Relaxed structures: GaB3N4

In GaB3N4, every Ga atom was replaced by Sc or In. Each began in the structure of GaB3N4, and the atoms and the lattice relaxed within its symmetry.

ScB3N4 (Imm2), unstable to distortion according to a learned potential, relaxed in rev-vdW-DF2 (VASP):
{"group": "Imm2", "cell": {"a": 2.663, "b": 12.283, "c": 5.095}, "sites": [["B", "2b", 0, 0.5, 0.0361], ["B", "4d", 0, 0.2505, 0.9704], ["N", "2a", 0, 0, 0.4214], ["N", "2b", 0, 0.5, 0.3049], ["N", "4d", 0, 0.2543, 0.6236], ["Sc", "2a", 0, 0, 0.0495]]}

InB3N4 (Imm2), held on the lattice of GaB3N4, relaxed in r2SCAN+D3(BJ) (VASP):
{"group": "Imm2", "cell": {"a": 2.645, "b": 13.301, "c": 4.741}, "sites": [["B", "2b", 0, 0.5, 0.9946], ["B", "4d", 0, 0.2506, 0.0122], ["In", "2a", 0, 0, 0.9694], ["N", "2a", 0, 0, 0.5935], ["N", "2b", 0, 0.5, 0.7253], ["N", "4d", 0, 0.2512, 0.3464]]}

InB3N4 (Imm2), held on the lattice of GaB3N4, relaxed in rev-vdW-DF2 (VASP):
{"group": "Imm2", "cell": {"a": 2.657, "b": 13.281, "c": 4.761}, "sites": [["B", "2b", 0, 0.5, 0.005], ["B", "4d", 0, 0.2505, 0.9876], ["In", "2a", 0, 0, 0.031], ["N", "2a", 0, 0, 0.4072], ["N", "2b", 0, 0.5, 0.2747], ["N", "4d", 0, 0.251, 0.6534]]}
